Relaxed structures: In2PAs

In In2PAs, one In atom in 12 (site 6 of 6) was replaced by Si or Ga. All runs used one cell of 24 atoms, in which the atoms and the lattice relaxed.

Si substituting for In (site 6 of 6) in In2PAs (Pm), 1 in 12, relaxed in PBEsol (VASP):
24
Lattice="-7.2828 4.2232 -0.0195 7.2828 4.2232 0.0195 -0.0277 4.2232 -10.2768" pbc="T T T"
In -3.699 6.335 -10.171
In 3.612 6.335 -10.172
As -0.004 4.204 -7.738
As -0.004 8.466 -7.738
P -3.676 6.335 -7.58
P 3.62 6.335 -7.639
In 2.426 4.257 -6.775
In -1.222 6.335 -6.816
In 6.017 6.335 -6.8
In 2.426 8.413 -6.775
P 6.06 6.335 -4.265
P 2.326 4.385 -4.212
P -1.046 6.335 -4.221
P 2.326 8.285 -4.212
In -2.441 4.21 -3.474
In -6.062 6.335 -3.536
Si 1.217 6.335 -3.529
In -2.441 8.46 -3.474
As 1.238 6.335 -1.111
As 1.24 2.112 -0.903
As -2.469 4.217 -0.855
As 4.814 4.229 -0.836
In 0.003 4.238 -0.086
In 0.003 8.432 -0.086

Ga substituting for In (site 6 of 6) in In2PAs (Pm), 1 in 12, relaxed in PBEsol (VASP):
24
Lattice="-7.2865 4.2051 -0.0009 7.2865 4.2051 0.0009 -0.0012 4.2051 -10.3102" pbc="T T T"
In -3.671 6.308 -10.221
In 3.643 6.308 -10.227
As 0.01 4.196 -7.738
P -3.655 6.308 -7.653
P 3.637 6.308 -7.688
As 0.01 8.419 -7.738
In 2.46 4.221 -6.816
In -1.235 6.308 -6.823
In 6.029 6.308 -6.833
In 2.46 8.395 -6.816
P 2.381 4.298 -4.269
P -1.116 6.308 -4.256
P 6.064 6.308 -4.294
P 2.381 8.318 -4.269
In -2.438 4.206 -3.483
In -6.066 6.308 -3.522
Ga 1.221 6.308 -3.529
In -2.438 8.41 -3.483
As 1.241 6.308 -1.043
As 1.234 2.103 -0.902
As -2.451 4.2 -0.86
As 4.836 4.21 -0.859
In 0.012 4.229 -0.046
In 0.012 8.387 -0.046
